Computed properties of Zr4GeC2Se (P-6m2)

This crystal was derived from Zr4SnC2Se (P-6m2) by replacing Sn by Ge.

Method
We optimised the atoms and lattice with plane-wave r2SCAN in our DFT code, keeping the symmetry. We then ran RPA@r2SCAN (VASP) on the result. For comparison we relaxed it with the hybrid HSE06 (our DFT code) and PBEsol (our DFT code).

Computing times, on virtual CPUs of a shared Intel Xeon server
Method | k-points | One run
r2SCAN (our DFT code) | 14×14×3 | 2.5 min on 2 CPUs
PBEsol (our DFT code) | 14×14×3 | 7.9 min on 1 CPU
r2SCAN+rVV10 (our DFT code) | 14×14×3 | 4.9 min on 1 CPU
HSE06 (our DFT code) | 11×11×3 | 1.7 min on 8 CPUs
RPA@r2SCAN (VASP) | n/a | not given
One run is the wall time to compute the 8-atom cell from scratch, at fixed geometry with those k-points, plus any analysis of its bands, orbitals and charges, which differs between methods. The RPA's time for a cell covers about twenty starts of its program, on the primitive cell and several k-meshes, which count as one run.

The formation energy's elemental references include diamond-cubic C. The RPA's numerical error is about 5 meV per atom in a crystal with a clear gap and 15 in one without, or at times three times that, so it doesn't resolve smaller differences. HSE06 tends to make a metal's bands too wide and its moments too large, so a GGA is often nearer to measurement. The density of states is a broadened average over interpolated bands, and can be 20% or more from the value at the Fermi level itself.

Properties
Formation energy (eV/atom): r2SCAN gives −1.165, HSE06 gives −1.165, PBEsol gives −1.106, RPA@r2SCAN gives −1.131
Volume per atom (Å³): r2SCAN gives 16.56, HSE06 gives 16.32, PBEsol gives 16.08
Bulk modulus (GPa): r2SCAN gives 154, PBEsol gives 159
Density of states at E_F (states/eV per atom): r2SCAN gives 0.36, HSE06 gives 0.28, PBEsol gives 0.35
Shear modulus (GPa): r2SCAN gives 103, PBEsol gives 105
Debye temperature from elasticity (K): r2SCAN gives 505, PBEsol gives 507
Highest phonon at Γ (cm⁻¹): PBEsol gives 567

It has no band gap in r2SCAN, and the states at the Fermi level are mainly Zr d. It has none in HSE06 either.

Stability
At 0 K, PBEsol finds no imaginary vibration at the zone centre.

Structure
The crystal is hexagonal (P-6m2). Its primitive cell in POSCAR format:
Zr4GeC2Se
1.0
-1.707 -2.9566 0
3.414 0 0
0 0 13.1252
C Se Zr Ge
2 1 4 1
Direct
0.6667 0.3333 0.2568
0.6667 0.3333 0.7432
0.3333 0.6667 0.5
0 0 0.3508
0 0 0.6492
0.3333 0.6667 0.1622
0.3333 0.6667 0.8378
0 0 0